Relaxed structures: CsNaCl2

In CsNaCl2, every Na atom was replaced by K, Cu or In. Each began in the structure of CsNaCl2, and the atoms and the lattice relaxed within its symmetry.

CsNaCl2 (Cmcm), relaxed in r2SCAN (VASP):
{"group": "Cmcm", "cell": {"a": 4.358, "b": 20.144, "c": 5.619}, "sites": [["Cl", "4c", 0, 0.0719, 0.75], ["Cl", "4c", 0, 0.214, 0.25], ["Cs", "4c", 0, 0.4252, 0.75], ["Na", "4c", 0, 0.2054, 0.75]]}

CsKCl2 (Cmcm), relaxed in r2SCAN (VASP):
{"group": "Cmcm", "cell": {"a": 4.337, "b": 21.818, "c": 6.064}, "sites": [["Cl", "4c", 0, 0.0622, 0.75], ["Cl", "4c", 0, 0.1991, 0.25], ["Cs", "4c", 0, 0.433, 0.75], ["K", "4c", 0, 0.2005, 0.75]]}

CsCuCl2 (Cmcm), unstable to distortion according to a learned potential, relaxed in r2SCAN (VASP):
{"group": "Cmcm", "cell": {"a": 4.132, "b": 18.067, "c": 5.789}, "sites": [["Cl", "4c", 0, 0.0714, 0.75], ["Cl", "4c", 0, 0.2494, 0.25], ["Cs", "4c", 0, 0.4067, 0.75], ["Cu", "4c", 0, 0.1959, 0.75]]}

CsCuCl2 (Cmcm), unstable to distortion according to a learned potential, relaxed in PBEsol (VASP):
{"group": "Cmcm", "cell": {"a": 4.077, "b": 17.835, "c": 5.657}, "sites": [["Cl", "4c", 0, 0.0717, 0.75], ["Cl", "4c", 0, 0.2476, 0.25], ["Cs", "4c", 0, 0.4066, 0.75], ["Cu", "4c", 0, 0.1965, 0.75]]}

CsInCl2 (Cmcm), unstable to distortion according to a learned potential, relaxed in r2SCAN (VASP):
{"group": "Cmcm", "cell": {"a": 4.221, "b": 22.257, "c": 6.078}, "sites": [["Cl", "4c", 0, 0.0618, 0.75], ["Cl", "4c", 0, 0.1937, 0.25], ["Cs", "4c", 0, 0.433, 0.75], ["In", "4c", 0, 0.1967, 0.75]]}

CsInCl2 (Cmcm), unstable to distortion according to a learned potential, relaxed in PBEsol (VASP):
{"group": "Cmcm", "cell": {"a": 4.161, "b": 21.846, "c": 6.004}, "sites": [["Cl", "4c", 0, 0.0613, 0.75], ["Cl", "4c", 0, 0.1943, 0.25], ["Cs", "4c", 0, 0.4329, 0.75], ["In", "4c", 0, 0.1971, 0.75]]}

CsInCl2 (Cmcm), held on the lattice of CsNaCl2, relaxed in r2SCAN (VASP):
{"group": "Cmcm", "cell": {"a": 4.359, "b": 20.146, "c": 5.618}, "sites": [["Cl", "4c", 0, 0.064, 0.75], ["Cl", "4c", 0, 0.1834, 0.25], ["Cs", "4c", 0, 0.4363, 0.75], ["In", "4c", 0, 0.2041, 0.75]]}

CsInCl2 (Cmcm), held on the lattice of CsNaCl2, relaxed in PBEsol (VASP):
{"group": "Cmcm", "cell": {"a": 4.284, "b": 20.07, "c": 5.581}, "sites": [["Cl", "4c", 0, 0.064, 0.75], ["Cl", "4c", 0, 0.1837, 0.25], ["Cs", "4c", 0, 0.4365, 0.75], ["In", "4c", 0, 0.2045, 0.75]]}
